Monoclinic La2Mn13Fe4B2 from first principles

The starting structure is that of Ce2Mn17C2 (C2/m), with the Mn on one of its sites replaced by Fe, C replaced by B, and Ce replaced by La.

Method
VASP relaxed the atoms and the lattice in PBE, with PBE PAW potentials (B, Mn_pv, Fe_pv, La), a 520 eV cutoff, Gaussian smearing of 0.1 eV and 4×4×4 k-points along the computed cell's own vectors. The spins are collinear and spin–orbit coupling is left out, so no moment has an orbital part. An atom's moment is the part within a sphere round it, so the atoms' moments needn't add up to the cell's. In a test, such moments on V to Ni lay typically 0.2 to 0.4 μB from measured ordered moments.

Computing times, on virtual CPUs of a shared server
Method | k-points | Work | Runs | Total CPU time
PBE (VASP) | 4×4×4 | 1 cell of 21 atoms, relaxed | 3 | 44 h
A total includes any relaxation, mostly from another method's geometry, and further runs for band edges, spin states, other properties or references, whose cells and meshes can differ.

The PBE formation energy is against the pure elements, each relaxed by the same method, and has no fitted corrections. In a test on known compounds, such values lay typically 0.05 eV per atom from measured enthalpies, and over 0.18 in one case of ten.

Structure
The crystal is monoclinic, C2/m (No. 12), with a = 9.708 Å, b = 8.881 Å, c = 6.521 Å, β = 98.8°. These and the sites are of the conventional cell, and the computed one has 21 atoms.

Element | Site | Position | Spin moment in PBE (μB)
B | 4f | 1/4, 1/4, 1/2 | −0.12
Mn | 4i | 0.9078, 0, 0.0899 | −1.58
Mn | 4g | 0, 0.2658, 0 | −1.88
Mn | 8j | 0.0960, 0.2322, 0.6700 | 2.16
Mn | 4i | 0.3357, 0, 0.1302 | 2.85
Mn | 2c | 0, 0, 1/2 | −2.07
Mn | 4e | 1/4, 1/4, 0 | −1.29
Fe | 8j | 0.1423, 0.1372, 0.2782 | 0.91
La | 4i | 0.6400, 0, 0.3346 | −0.08

Results
Net spin moment of the 21-atom cell: PBE gives 5.84 μB
Formation energy: PBE gives 0.049 eV/atom
Volume: PBE gives 13.23 Å³ per atom

In PBE the state given has antiparallel spins that don't cancel, and no gap or one of under 0.1 eV. Its spins started with sizes of 4 μB on Mn and 3 μB on Fe. The crystal was relaxed from a start with parallel spins. No other order was tried, so the true one is left open. The relaxation kept the symmetry of the atoms and their starting spins. Any distortions of under 0.02 Å were then averaged out.

As the formation energy is positive, the crystal is unstable against its elements in this method.